Relaxed structures: Ti2CN

In Ti2CN, one C atom in 8 was replaced by B, P or Se. All runs used one cell of 32 atoms, in which the atoms and the lattice relaxed.

B substituting for C in Ti2CN (P4/mmm), 1 in 8, relaxed in PBEsol (VASP):
{"group": "I4/mmm", "cell": {"a": 8.52, "c": 8.503}, "sites": [["B", "2b", 0, 0, 0.5], ["C", "2a", 0, 0, 0], ["C", "4c", 0, 0.5, 0], ["C", "8h", 0.2498, 0.2498, 0], ["N", "16n", 0, 0.2505, 0.2497], ["Ti", "4d", 0, 0.5, 0.25], ["Ti", "4e", 0, 0, 0.247], ["Ti", "8f", 0.25, 0.25, 0.25], ["Ti", "8i", 0, 0.2497, 0], ["Ti", "8j", 0, 0.2536, 0.5]]}

P substituting for C in Ti2CN (P4/mmm), 1 in 8, relaxed in PBEsol (VASP):
{"group": "I4/mmm", "cell": {"a": 8.587, "c": 8.592}, "sites": [["C", "2b", 0, 0, 0.5], ["C", "4c", 0, 0.5, 0], ["C", "8h", 0.2494, 0.2494, 0.5], ["N", "16n", 0, 0.2511, 0.2507], ["P", "2a", 0, 0, 0], ["Ti", "4d", 0, 0.5, 0.25], ["Ti", "4e", 0, 0, 0.2664], ["Ti", "8f", 0.25, 0.25, 0.25], ["Ti", "8i", 0, 0.2646, 0], ["Ti", "8j", 0, 0.2495, 0.5]]}

Se substituting for C in Ti2CN (P4/mmm), 1 in 8, relaxed in PBEsol (VASP):
{"group": "I4/mmm", "cell": {"a": 8.624, "c": 8.624}, "sites": [["C", "2a", 0, 0, 0], ["C", "4c", 0, 0.5, 0], ["C", "8h", 0.2494, 0.2494, 0], ["N", "16n", 0, 0.2505, 0.2501], ["Se", "2b", 0, 0, 0.5], ["Ti", "4d", 0, 0.5, 0.25], ["Ti", "4e", 0, 0, 0.2271], ["Ti", "8f", 0.25, 0.25, 0.25], ["Ti", "8i", 0, 0.2484, 0], ["Ti", "8j", 0, 0.2711, 0.5]]}
